Computed properties of Na2LiSbS4 (I-4)

Na2LiSbS4 was built from Na2LiPSe4 (I-4) by replacing P by Sb, then replacing Se by S.

GPAW relaxed the cell in PBEsol, with GPAW's PBE PAW data sets, plane waves to 550 eV, Gaussian smearing of 0.02 eV. That geometry also served for the hybrid HSE06 (VASP) and TASK (VASP). A copy was also relaxed with r2SCAN (VASP).

Computing times, on virtual CPUs of a shared Intel Xeon server
Method | k-points | One run
PBEsol (GPAW) | 5×5×5 | 76 s on 2 CPUs
TASK (VASP) | 5×5×5 | not given
r2SCAN (VASP) | 5×5×5 | not given
r2SCANh (VASP) | 3×3×3 | not given
HSE06 (VASP) | 3×3×3 | not given
One run is the wall time to compute the 8-atom cell from scratch, at fixed geometry with those k-points, plus any analysis of its bands, orbitals and charges, which differs between methods. Semilocal runs correct the energies, forces and stresses of HSE06 (VASP) for a coarse k-mesh, and a single run's time leaves them out.

Spin-orbit coupling is left out of the properties listed below, though the crystal holds Sb. The formation energy's elemental references include the S8 molecule. TASK is a meta-GGA for band gaps, whose exchange depends strongly on the kinetic energy density, with LDA correlation. The HSE06 k-mesh is coarse, which can put its gap about 0.05 eV off.

Property | Method and value
Band gap (eV) | PBEsol gives 2.12, HSE06 gives 3.30, TASK gives 3.01, r2SCAN gives 2.81
Formation energy (eV/atom) | PBEsol gives −0.802, r2SCAN gives −0.962
Volume per atom (Å³) | PBEsol gives 23.42, r2SCAN gives 24.29
Harmonic-mean electron mass (m_e) | HSE06 gives 0.849, TASK gives 1.075
Harmonic-mean hole mass (m_e) | PBEsol gives 1.42, HSE06 gives 1.43, TASK gives 1.42

In PBEsol the gap is direct; the valence edge is mainly S p; the conduction edge is mainly S p and Sb s. The machine-learned potential SevenNet-l3i5 has no result, as it relaxes the crystal to another structure.

The crystal is tetragonal (I-4). Its primitive cell in POSCAR format:
Na2LiSbS4
1.0
-3.4402 3.4402 3.9575
3.4402 -3.4402 3.9575
3.4402 3.4402 -3.9575
Li Na Sb S
1 2 1 4
Direct
0.5 0.5 0
0 0 0
0.25 0.75 0.5
0.75 0.25 0.5
0.696 0.2304 0.0991
0.4031 0.304 0.5344
0.1314 0.5969 0.9009
0.7696 0.8686 0.4656

Li has 4 S at 2.41 Å.